Relaxed structures: Sn2HfF8

Sheets with different numbers of (001) layers were taken from layered Sn2HfF8, stacked as in the bulk. Indices refer to the conventional cell of the ordered crystal (C2/m). Each sheet stands free in vacuum, and its atoms and in-plane lattice relaxed.

Sn2HfF8 (C2/m), relaxed in rVV10:
{"group": "C2/m", "cell": {"a": 10.345, "b": 7.686, "c": 4.983, "beta": 108.29}, "sites": [["F", "4i", 0.0863, 0.5, 0.8501], ["F", "4i", 0.1275, 0, 0.7661], ["F", "8j", 0.1184, 0.1882, 0.2455], ["Hf", "2a", 0, 0, 0], ["Sn", "4i", 0.1515, 0.5, 0.3179]]}

A sheet of Sn2HfF8 (C2/m), 1 layer, relaxed in rVV10:
11
Lattice="6.1079 0.1612 0 -1.609 5.8943 0 0 0 16.0083" pbc="T T F"
Sn 1.54 3.555 6.441
F -0.353 4.961 6.709
F 0.163 1.685 6.882
F 2.933 5.413 6.882
F 3.18 2.337 7.452
Hf 0 0 8.004
F 1.319 3.719 8.556
F 1.566 0.642 9.126
F 4.336 4.371 9.126
F 4.852 1.094 9.299
Sn 2.959 2.501 9.567

A sheet of Sn2HfF8 (C2/m), 2 layers, relaxed in rVV10:
22
Lattice="6.2315 0.1116 0 -1.6923 5.9984 0 0 0 20.7393" pbc="T T F"
Sn 1.565 3.578 6.372
F -0.374 5.019 6.628
F 0.232 1.658 6.759
F 3.019 5.409 6.759
F 3.211 2.356 7.296
Hf -1.656 5.972 7.864
F 1.348 3.74 8.484
F 1.587 0.587 9.041
F 4.435 4.421 9.041
F 4.967 1.051 9.087
Sn 3.102 2.437 9.466
Sn 0.24 4.563 11.273
F 3.447 0.414 11.698
F 5.138 2.69 11.698
F -1.625 5.948 11.653
F 1.994 3.26 12.255
Hf 4.998 1.028 12.876
F 0.131 4.644 13.444
F 0.323 1.59 13.98
F 3.11 5.342 13.98
F 3.716 1.98 14.112
Sn 1.776 3.421 14.368
